Crystal record: Sr3Cr2S8 (R-3m)

This crystal was modelled from Sr3Cr2O8 (R-3m) by replacing O by S.

Structure relaxed by r2SCAN in the program VASP. Also run on that structure: HLE17 (VASP). Relaxed separately: PBEsol (VASP).

Computing times, on virtual CPUs of a shared Intel Xeon server
Method | k-points | One run
r2SCAN (VASP) | 6×6×6 | not given
r2SCAN (GPAW) | 6×6×6 | 55 min on 8 CPUs
PBEsol (VASP) | 6×6×6 | not given
HLE17 (VASP) | 6×6×6 | not given
HSE06 (VASP) | 4×4×4 | not given
PBEsol+DMFT (w2dynamics) | 6×6×6 | not given
One run is the wall time to compute the 13-atom cell from scratch, at fixed geometry with those k-points, plus any analysis of its bands, orbitals and charges, which differs between methods. DMFT's k-points and times are for primitive cells, which can have fewer atoms, and one run covers its bands and all the iterations of its loop.

A machine-learned potential finds that this structure, once disturbed, distorts and gains at least 9 meV per atom. r2SCAN tends to overstate a metal's moments. The formation energy's elemental references include the S8 molecule. HLE17 is the meta-GGA TPSS with its exchange raised by a quarter and its correlation halved, for band gaps. The density of states is a broadened average over interpolated bands, and can be 20% or more from the value at the Fermi level itself. Bulk Sr3Cr2S8 was computed with parallel spins. At its relaxed geometry under PBEsol, one antiparallel start ends within 15 meV per magnetic atom, so the true order is left open. That test may not hold for r2SCAN, which finds much larger moments.

data_Sr3Cr2S8
_symmetry_space_group_name_H-M 'R-3m'
_symmetry_Int_Tables_number 166
_cell_length_a 6.519
_cell_length_b 6.519
_cell_length_c 25.227
_cell_angle_alpha 90
_cell_angle_beta 90
_cell_angle_gamma 120
loop_
_atom_site_label
_atom_site_fract_x
_atom_site_fract_y
_atom_site_fract_z
S1 0 0 0.3236
S2 0.1595 0.319 0.1044
Cr1 0 0 0.4068
Sr1 0 0 0
Sr2 0 0 0.2085

Method | Formation energy (eV/atom) | Spin moment per atom (μB) | Volume per atom (Å³) | Density of states within 0.4 eV of E_F (states/eV per atom)
r2SCAN | −1.312 | 0.15 | 23.81 | 0.32
PBEsol | −1.159 | 0.15 | 22.53 | 0.34
HLE17 | n/a | 0.15 | n/a | 0.40

It has no band gap in r2SCAN, and the states at the Fermi level are mainly Cr d and S p. Dynamical mean-field theory (PBEsol+DMFT in w2dynamics; U = 5.7 eV and J = 0.7 eV on Cr d; a static U of 3 eV on S p) describes the paramagnet at 600 K. Such results depend on U and J, and some true Mott insulators stay metals. The paramagnet is a metal whose quasiparticles are damped, so its mass enhancement is rough. It has a mass enhancement of 2.0 and unscreened d moments of up to 1.0 μB.